Relaxed structures: TaRh

One point defect at a time was put into TaRh: Rh vacancy; Ta vacancy; O interstitial. The perfect cell has 32 atoms. Its lattice was held, and the atoms relaxed.

A neutral Rh vacancy in TaRh (P4/nmm), 32-atom cell, relaxed in r2SCAN:
{"group": "I4mm", "cell": {"a": 9.223, "c": 12.053}, "sites": [["Rh", "2a", 0, 0, 0.052], ["Rh", "4b", 0, 0.5, 0.0548], ["Rh", "8c", 0.248, 0.248, 0.5531], ["Rh", "8d", 0, 0.245, 0.6945], ["Rh", "8d", 0, 0.2499, 0.1953], ["Ta", "2a", 0, 0, 0.2982], ["Ta", "2a", 0, 0, 0.8022], ["Ta", "4b", 0, 0.5, 0.2986], ["Ta", "8c", 0.2487, 0.2487, 0.2995], ["Ta", "8d", 0, 0.2478, 0.4529], ["Ta", "8d", 0, 0.251, 0.9513]]}

A neutral Rh vacancy in TaRh (P4/nmm), 32-atom cell, relaxed in PBEsol:
{"group": "I4mm", "cell": {"a": 9.201, "c": 11.906}, "sites": [["Rh", "2a", 0, 0, 0.0532], ["Rh", "4b", 0, 0.5, 0.0557], ["Rh", "8c", 0.2485, 0.2485, 0.5539], ["Rh", "8d", 0, 0.2442, 0.6937], ["Rh", "8d", 0, 0.2503, 0.1946], ["Ta", "2a", 0, 0, 0.2979], ["Ta", "2a", 0, 0, 0.8028], ["Ta", "4b", 0, 0.5, 0.2989], ["Ta", "8c", 0.2486, 0.2486, 0.2998], ["Ta", "8d", 0, 0.2472, 0.4528], ["Ta", "8d", 0, 0.251, 0.9509]]}

A neutral Ta vacancy in TaRh (P4/nmm), 32-atom cell, relaxed in r2SCAN:
{"group": "I4mm", "cell": {"a": 9.223, "c": 12.053}, "sites": [["Rh", "2a", 0, 0, 0.0469], ["Rh", "2a", 0, 0, 0.5458], ["Rh", "4b", 0, 0.5, 0.0593], ["Rh", "8c", 0.2483, 0.2483, 0.5527], ["Rh", "8d", 0, 0.2156, 0.7083], ["Rh", "8d", 0, 0.248, 0.1954], ["Ta", "2a", 0, 0, 0.2989], ["Ta", "4b", 0, 0.5, 0.2938], ["Ta", "8c", 0.2466, 0.2466, 0.2976], ["Ta", "8d", 0, 0.2501, 0.9478], ["Ta", "8d", 0, 0.2552, 0.4491]]}

A neutral Ta vacancy in TaRh (P4/nmm), 32-atom cell, relaxed in PBEsol:
{"group": "I4mm", "cell": {"a": 9.201, "c": 11.906}, "sites": [["Rh", "2a", 0, 0, 0.0491], ["Rh", "2a", 0, 0, 0.546], ["Rh", "4b", 0, 0.5, 0.0599], ["Rh", "8c", 0.2491, 0.2491, 0.5538], ["Rh", "8d", 0, 0.2159, 0.7065], ["Rh", "8d", 0, 0.2483, 0.1949], ["Ta", "2a", 0, 0, 0.2988], ["Ta", "4b", 0, 0.5, 0.2941], ["Ta", "8c", 0.2469, 0.2469, 0.2981], ["Ta", "8d", 0, 0.2493, 0.9472], ["Ta", "8d", 0, 0.2551, 0.4493]]}

A neutral O interstitial in TaRh (P4/nmm), 32-atom cell, relaxed in r2SCAN:
{"group": "I-42m", "cell": {"a": 9.223, "c": 12.053}, "sites": [["O", "2b", 0, 0, 0.5], ["Rh", "8i", 0.1308, 0.1308, 0.309], ["Rh", "8i", 0.1315, 0.1315, 0.8175], ["Rh", "16j", 0.1136, 0.38, 0.1755], ["Ta", "8i", 0.1231, 0.1231, 0.0783], ["Ta", "8i", 0.1315, 0.1315, 0.5865], ["Ta", "16j", 0.1262, 0.371, 0.4277]]}

A neutral O interstitial in TaRh (P4/nmm), 32-atom cell, relaxed in PBEsol:
{"group": "I-42m", "cell": {"a": 9.201, "c": 11.906}, "sites": [["O", "2b", 0, 0, 0.5], ["Rh", "8i", 0.1307, 0.1307, 0.3088], ["Rh", "8i", 0.1317, 0.1317, 0.8169], ["Rh", "16j", 0.1126, 0.379, 0.1765], ["Ta", "8i", 0.123, 0.123, 0.0779], ["Ta", "8i", 0.1316, 0.1316, 0.5866], ["Ta", "16j", 0.1257, 0.3707, 0.4281]]}
